Monoclinic LaNdGeN3 from first principles

This crystal was modelled from La2GeN3 (Immm) by replacing 50% of the La by Nd in an ordered pattern.

PBEsol: plane-wave DFT (our DFT code), gave the structure
HSE06: hybrid DFT (our DFT code), at the PBEsol geometry
MACE-MPA-0: machine-learned potential, relaxed for itself

Computing times, on virtual CPUs of a shared AMD EPYC server
Method | k-points | One run
PBEsol (our DFT code) | 6×6×6 | 40 s on 12 CPUs
r2SCAN (VASP) | 6×6×6 | not given
HSE06 (our DFT code) | 6×6×6 | 17 min on 12 CPUs
HSEsol (our DFT code) | 6×6×6 | 18 min on 12 CPUs
MACE-MPA-0 | n/a | under 1 s on 1 CPU
One run is the wall time to compute the 12-atom cell from scratch, at fixed geometry with those k-points, plus any analysis of its bands, orbitals and charges, which differs between methods.

A machine-learned potential finds that this structure, once disturbed, distorts and gains at least 19 meV per atom. PBEsol: Without U the 4f levels lie too near the Fermi level. HSE06: An open 4f shell can settle in one of several states, which need not be the lowest. HSE06 tends to make a metal's bands too wide and its moments too large, so a GGA is often nearer to measurement. The density of states is a broadened average over interpolated bands, and can be 20% or more from the value at the Fermi level itself. The spins were started parallel, and another order may lie lower.

Property | Method and value
Formation energy (eV/atom) | PBEsol gives −0.999, MACE-MPA-0 gives −0.914
Spin moment per atom (μB) | PBEsol gives 0.49, HSE06 gives 0.49
Volume per atom (Å³) | PBEsol gives 14.34, MACE-MPA-0 gives 14.94
Density of states within 0.4 eV of E_F (states/eV per atom) | PBEsol gives 1.01, HSE06 gives 0.17

It has no band gap in PBEsol, and the states at the Fermi level are mainly Nd f. It has none in HSE06 or HSEsol either.

At 0 K, MACE-MPA-0 finds it unstable, with imaginary vibration at the zone centre (down to 91i cm⁻¹).

The crystal is monoclinic (C2/c). Its primitive cell in extended XYZ format, in Å:
12
Lattice="3.538 3.9102 0 3.539 -3.9112 0 -1.769 -1.9551 -6.2164" pbc="T T T"
N 3.539 -1.956 0
N 3.538 1.955 0
N 1.77 -1.956 -4.18
N 1.769 1.955 -4.252
N 0 0 -2.037
N 3.538 0 -1.964
Ge 0 0 -0.006
Ge 1.77 -1.956 -6.211
Nd 1.77 -1.956 -1.826
Nd 0 0 -4.39
La 1.769 1.955 -1.829
La 3.538 0 -4.388